Relaxed structures: Si7C

In Si7C, one C atom in 4 was replaced by B or N. All runs used one cell of 32 atoms, in which the atoms and the lattice relaxed.

Si7C (P-1), relaxed in r2SCAN:
{"group": "P-1", "cell": {"a": 3.647, "b": 6.369, "c": 12.142, "alpha": 95.15, "beta": 98.64, "gamma": 90.01}, "sites": [["C", "2i", 0.3549, 0.9659, 0.7099], ["Si", "2i", 0.0238, 0.1632, 0.0476], ["Si", "2i", 0.121, 0.1675, 0.2418], ["Si", "2i", 0.141, 0.5496, 0.2824], ["Si", "2i", 0.2374, 0.5911, 0.4747], ["Si", "2i", 0.2734, 0.9356, 0.5469], ["Si", "2i", 0.3886, 0.2599, 0.7768], ["Si", "2i", 0.4875, 0.3204, 0.9751]]}

Si7C (started in P-1), relaxed in PBEsol (doubtful: it relaxed to a cell whose proportions differ from the given one's by over 8%):
{"group": "C2/m", "cell": {"a": 23.963, "b": 3.629, "c": 6.342, "beta": 95.1}, "sites": [["C", "4i", 0.1449, 0.5, 0.0329], ["Si", "4i", 0.0122, 0.5, 0.6801], ["Si", "4i", 0.0247, 0, 0.162], ["Si", "4i", 0.1112, 0.5, 0.7399], ["Si", "4i", 0.1219, 0, 0.1637], ["Si", "4i", 0.1409, 0, 0.5468], ["Si", "4i", 0.226, 0.5, 0.0623], ["Si", "4i", 0.2373, 0, 0.5931]]}

Si7C (P-1), relaxed in r2SCAN+rVV10:
{"group": "P-1", "cell": {"a": 3.639, "b": 6.356, "c": 12.126, "alpha": 95.14, "beta": 98.63, "gamma": 90.0}, "sites": [["C", "2i", 0.355, 0.9661, 0.71], ["Si", "2i", 0.024, 0.163, 0.048], ["Si", "2i", 0.1211, 0.167, 0.2421], ["Si", "2i", 0.1411, 0.5489, 0.2823], ["Si", "2i", 0.2373, 0.5915, 0.4747], ["Si", "2i", 0.2735, 0.936, 0.5471], ["Si", "2i", 0.3886, 0.2602, 0.777], ["Si", "2i", 0.4876, 0.3203, 0.9751]]}

B substituting for C in Si7C (P-1), 1 in 4, relaxed in r2SCAN:
32
Lattice="-7.2584 -0.0004 -0.0003 3.6289 0.5814 -6.3641 1.8139 -12.1033 0.0222" pbc="T T T"
B 3.627 -8.051 -6.113
C -0.001 -8.035 -6.126
Si 0 -6.091 -5.946
Si 3.627 -6.031 -5.948
Si -1.786 -11.037 -5.284
Si 1.784 -11.028 -5.279
Si -1.776 -8.696 -5.277
Si 1.773 -8.694 -5.278
Si -1.812 -2.306 -4.718
Si 1.812 -2.25 -4.705
Si -1.813 0.008 -4.333
Si 1.813 0.102 -4.321
Si 0.004 -5.405 -3.751
Si -3.635 -5.366 -3.748
Si -3.634 -3.092 -3.472
Si 0.005 -3.119 -3.488
Si 1.793 -8.45 -2.882
Si -1.794 -8.44 -2.88
Si -1.819 -6.151 -2.579
Si 1.819 -6.169 -2.581
Si -0.001 -11.631 -2.052
Si -3.63 -11.594 -2.016
Si -0.001 -9.294 -1.671
Si -3.629 -9.241 -1.637
Si -3.631 -2.787 -1.056
Si 0.002 -2.808 -1.065
Si -3.628 -0.458 -1.011
Si -0.001 -0.47 -1.018
Si -5.443 -5.419 -0.405
Si -1.817 -5.404 -0.395
C -5.426 -3.487 -0.225
C -1.831 -3.466 -0.213

B substituting for C in Si7C (P-1), 1 in 4, relaxed in PBEsol (doubtful: it relaxed to a cell whose proportions differ from the given one's by over 8%):
32
Lattice="-7.2197 -0.0004 -0.0005 3.6095 0.5811 -6.3456 1.8043 -12.0844 0.0232" pbc="T T T"
C -0.001 -8.019 -6.115
B 3.608 -8.04 -6.1
Si 0 -6.085 -5.939
Si 3.607 -6.03 -5.945
Si -1.773 -10.997 -5.269
Si 1.77 -10.987 -5.263
Si -1.762 -8.66 -5.278
Si 1.759 -8.658 -5.279
Si -1.802 -2.302 -4.707
Si 1.802 -2.234 -4.694
Si -1.804 0.005 -4.324
Si 1.803 0.114 -4.31
Si -3.617 -5.356 -3.749
Si 0.006 -5.398 -3.746
Si -3.617 -3.08 -3.451
Si 0.007 -3.11 -3.467
Si -1.783 -8.433 -2.883
Si 1.782 -8.448 -2.885
Si 1.812 -6.168 -2.565
Si -1.812 -6.143 -2.562
Si -3.61 -11.582 -2.005
Si -0.001 -11.623 -2.044
Si -0.002 -9.29 -1.663
Si -3.609 -9.233 -1.633
Si -3.612 -2.797 -1.036
Si 0.003 -2.821 -1.044
Si -3.609 -0.473 -0.996
Si -0.001 -0.487 -1.004
Si -5.413 -5.403 -0.396
Si -1.808 -5.385 -0.384
C -5.398 -3.481 -0.224
C -1.82 -3.456 -0.209

B substituting for C in Si7C (P-1), 1 in 4, relaxed in r2SCAN+rVV10:
32
Lattice="-7.2428 -0.0005 -0.0001 3.6214 0.5813 -6.3555 1.81 -12.0877 0.0233" pbc="T T T"
C 0 -8.023 -6.117
B 3.62 -8.04 -6.106
Si 0 -6.083 -5.938
Si 3.62 -6.023 -5.941
Si -1.781 -11.018 -5.276
Si 1.78 -11.009 -5.272
Si -1.771 -8.681 -5.273
Si 1.769 -8.678 -5.272
Si -1.808 -2.302 -4.711
Si 1.808 -2.244 -4.698
Si -1.809 0.007 -4.328
Si 1.809 0.106 -4.315
Si -3.627 -5.358 -3.744
Si 0.005 -5.399 -3.746
Si -3.627 -3.086 -3.464
Si 0.006 -3.114 -3.481
Si -1.792 -8.431 -2.878
Si 1.79 -8.442 -2.88
Si 1.816 -6.163 -2.576
Si -1.816 -6.145 -2.573
Si -3.622 -11.581 -2.011
Si -0.001 -11.617 -2.049
Si -0.001 -9.283 -1.67
Si -3.622 -9.232 -1.632
Si -3.623 -2.785 -1.053
Si 0.002 -2.806 -1.062
Si -3.62 -0.46 -1.008
Si -0.001 -0.472 -1.016
Si -5.431 -5.411 -0.402
Si -1.813 -5.395 -0.392
C -5.415 -3.482 -0.225
C -1.827 -3.46 -0.212

N substituting for C in Si7C (P-1), 1 in 4, relaxed in r2SCAN:
32
Lattice="-7.4588 0.0402 -0.0382 3.6929 0.5352 -6.2785 1.931 -11.9248 -0.0008" pbc="T T T"
N 3.235 -7.807 -6.205
C 0.156 -7.92 -6.114
Si 3.618 -6.061 -5.884
Si 0.005 -5.986 -5.912
Si -1.733 -10.9 -5.271
Si 1.93 -10.872 -5.271
Si 1.838 -8.528 -5.3
Si -1.383 -8.628 -5.192
Si 1.859 -2.236 -4.661
Si -1.866 -2.273 -4.649
Si 1.878 0.12 -4.295
Si -1.826 0.085 -4.246
Si -3.724 -5.36 -3.737
Si 0.029 -5.34 -3.718
Si -3.75 -3.058 -3.505
Si 0.01 -3.056 -3.473
Si -1.775 -8.289 -2.887
Si 1.864 -8.33 -2.784
Si -1.843 -6.008 -2.605
Si 1.872 -6.048 -2.563
Si -3.663 -11.422 -2.052
Si 0.045 -11.423 -1.959
Si -3.66 -9.081 -1.716
Si -0.037 -9.062 -1.559
Si -3.746 -2.794 -1.083
Si -0.008 -2.796 -1.061
Si -3.759 -0.471 -1.049
Si 0.005 -0.466 -1.036
Si -5.613 -5.409 -0.407
Si -1.852 -5.32 -0.418
C -5.598 -3.45 -0.227
C -1.863 -3.4 -0.24

N substituting for C in Si7C (P-1), 1 in 4, relaxed in PBEsol (doubtful: it relaxed to a cell whose proportions differ from the given one's by over 8%):
32
Lattice="-7.4415 0.0219 -0.0292 3.693 0.5272 -6.2393 1.8978 -11.8706 -0.0309" pbc="T T T"
N 3.19 -7.802 -6.195
C 0.144 -7.888 -6.125
Si 0.02 -5.976 -5.913
Si 3.646 -6.09 -5.842
Si -1.764 -10.79 -5.269
Si 1.887 -10.832 -5.262
Si -1.493 -8.487 -5.29
Si 1.783 -8.502 -5.297
Si -1.867 -2.262 -4.619
Si 1.865 -2.216 -4.636
Si 1.885 0.133 -4.278
Si -1.848 0.09 -4.219
Si -3.705 -5.37 -3.696
Si 0.018 -5.316 -3.719
Si -3.738 -3.067 -3.467
Si 0.014 -3.03 -3.443
Si -1.774 -8.289 -2.937
Si 1.833 -8.317 -2.798
Si -1.821 -6.018 -2.561
Si 1.852 -6.034 -2.551
Si -3.687 -11.394 -2.057
Si 0.01 -11.405 -1.961
Si -3.654 -9.055 -1.74
Si -0.053 -9.059 -1.567
Si -3.733 -2.832 -1.05
Si 0.001 -2.809 -1.03
Si -3.76 -0.514 -1.031
Si 0.007 -0.484 -1.01
Si -5.607 -5.391 -0.39
Si -1.815 -5.298 -0.383
C -5.597 -3.451 -0.219
C -1.851 -3.39 -0.235

N substituting for C in Si7C (P-1), 1 in 4, relaxed in r2SCAN+rVV10:
32
Lattice="-7.4458 0.0371 -0.0358 3.6887 0.5336 -6.2661 1.9229 -11.9027 -0.0053" pbc="T T T"
N 3.227 -7.798 -6.196
C 0.155 -7.905 -6.111
Si 3.617 -6.058 -5.872
Si 0.009 -5.977 -5.906
Si -1.735 -10.87 -5.264
Si 1.921 -10.853 -5.263
Si 1.829 -8.515 -5.294
Si -1.404 -8.594 -5.205
Si 1.858 -2.229 -4.651
Si -1.863 -2.268 -4.637
Si 1.877 0.123 -4.287
Si -1.826 0.086 -4.236
Si -3.716 -5.355 -3.726
Si 0.028 -5.33 -3.715
Si -3.743 -3.055 -3.493
Si 0.011 -3.048 -3.462
Si -1.773 -8.28 -2.893
Si 1.857 -8.319 -2.785
Si -1.836 -6.003 -2.596
Si 1.867 -6.039 -2.558
Si -3.662 -11.405 -2.049
Si 0.04 -11.408 -1.957
Si -3.654 -9.067 -1.718
Si -0.039 -9.053 -1.559
Si -3.74 -2.797 -1.076
Si -0.006 -2.795 -1.054
Si -3.754 -0.478 -1.044
Si 0.006 -0.469 -1.03
Si -5.604 -5.402 -0.403
Si -1.844 -5.31 -0.413
C -5.592 -3.447 -0.224
C -1.859 -3.394 -0.238
